La4Ni3Ir (Pm)

This crystal was modelled from LaCo (R-3m) by replacing Co by Ir, then replacing 75% of the Ir by Ni in an ordered pattern.

How was it computed?
r2SCAN: meta-GGA DFT, gave the structure
PBEsol: plane-wave DFT, relaxed for itself
PET-OMat-S: machine-learned potential, relaxed for itself

Computing times, on virtual CPUs of a shared AMD EPYC server
Method | k-points | One run
r2SCAN | 8×5×5 | 4 min on 1 CPU
PBEsol | 8×5×5 | 2.2 min on 1 CPU
r2SCAN (second run) | 8×5×5 | 2.6 min on 1 CPU
PET-OMat-S | n/a | under 1 s on 1 CPU
One run is the wall time to compute the 8-atom cell from scratch, at fixed geometry with those k-points, plus any analysis of its bands, orbitals and charges, which differs between methods.

The properties listed below are for a state with no moment on Ni. The density of states is a broadened average over interpolated bands, and can be 20% or more from the value at the Fermi level itself.

Where are the atoms?
Monoclinic, Pm (No. 6), with a = 7.109 Å, b = 4.140 Å, c = 7.752 Å, β = 108.0°
Ni 1b (0.178, 1/2, 0.999), 1a (0.656, 0, 0.998), 1a (0.331, 0, 0.001)
Ir 1b (0.838, 1/2, 0.000)
La 1b (0.411, 1/2, 0.745), 1a (0.912, 0, 0.744), 1b (0.586, 1/2, 0.256), 1a (0.088, 0, 0.256)

What does the calculation predict?
Property | r2SCAN | PBEsol | PET-OMat-S
Formation energy (eV/atom) | −0.353 | −0.304 | −0.358
Volume per atom (Å³) | 27.13 | 25.74 | 27.50
Bulk modulus (GPa) | n/a | 38 | 44
Density of states within 0.4 eV of E_F (states/eV per atom) | 1.11 | 1.17 | n/a
Shear modulus (GPa) | n/a | 9 | 11
Debye temperature from elasticity (K) | n/a | 127 | 139

It has no band gap in r2SCAN, and the states at the Fermi level are mainly La d and Ni d.

What is known of its stability?
At 0 K, r2SCAN finds no imaginary vibration at the zone centre. Its r2SCAN energy of mixing from LaIr and LaNi in the R-3m structure is −16 meV/atom.